Relaxed structures: MgTe

In MgTe, every Te atom was replaced by S or Se. Each began in the structure of MgTe, and the atoms and the lattice relaxed within its symmetry.

MgTe (P63mc), relaxed in vdW-DF-cx (VASP):
{"group": "P6_3mc", "cell": {"a": 4.573, "c": 7.449}, "sites": [["Mg", "2b", "1/3", "2/3", 0.9969], ["Te", "2b", "1/3", "2/3", 0.3731]]}

MgS (P63mc), relaxed in vdW-DF-cx (VASP):
{"group": "P6_3mc", "cell": {"a": 4.036, "c": 6.446}, "sites": [["Mg", "2b", "1/3", "2/3", 0.9942], ["S", "2b", "1/3", "2/3", 0.3758]]}

MgSe (P63mc), relaxed in vdW-DF-cx (VASP):
{"group": "P6_3mc", "cell": {"a": 4.231, "c": 6.814}, "sites": [["Mg", "2b", "1/3", "2/3", 0.9954], ["Se", "2b", "1/3", "2/3", 0.3746]]}
